Crystal record: SrPdPtAs2 (P4/nmm)

The starting structure is that of SrPt2As2 (P4/nmm), with half of the Pt replaced by Pd in one ordered arrangement.

Method
We optimised the atoms and lattice with plane-wave PBEsol in VASP, keeping the symmetry. For comparison we relaxed it with the machine-learned potential PET-OMat-S.

Computing times, on virtual CPUs of a shared server
Method | k-points | One run
PBEsol (VASP) | 8×8×3 | 2.7 min on 1 CPU
PET-OMat-S | n/a | under 1 s on 1 CPU
One run is the wall time to compute the 10-atom cell from scratch, at fixed geometry with those k-points, plus any analysis of its bands, orbitals and charges, which differs between methods.

The density of states is a broadened average over interpolated bands, and can be 20% or more from the value at the Fermi level itself. PBEsol: This metal's phonons change too much with the k-mesh or smearing to give.

Structure
The crystal is tetragonal (P4/nmm). Its primitive cell in extended XYZ format, in Å:
10
Lattice="4.4178 0 0 0 4.4178 0 0 0 10.0106" pbc="T T T"
As 0 2.209 8.695
As 2.209 0 1.315
As 2.209 2.209 5.005
As 0 0 5.005
Sr 0 2.209 2.487
Sr 2.209 0 7.523
Pd 2.209 2.209 0
Pd 0 0 0
Pt 0 2.209 6.222
Pt 2.209 0 3.789

Properties
Property | PBEsol | PET-OMat-S
Formation energy (eV/atom) | −0.817 | −0.802
Volume per atom (Å³) | 19.54 | 20.45
Bulk modulus (GPa) | 111 | n/a
Density of states at E_F (states/eV per atom) | 0.56 | n/a
Shear modulus (GPa) | 33 | n/a
Debye temperature from elasticity (K) | 238 | n/a

It has no band gap in PBEsol.

Stability
At 0 K, PBEsol finds no imaginary vibration at the zone centre, though PET-OMat-S finds a vibration that is very soft or unstable.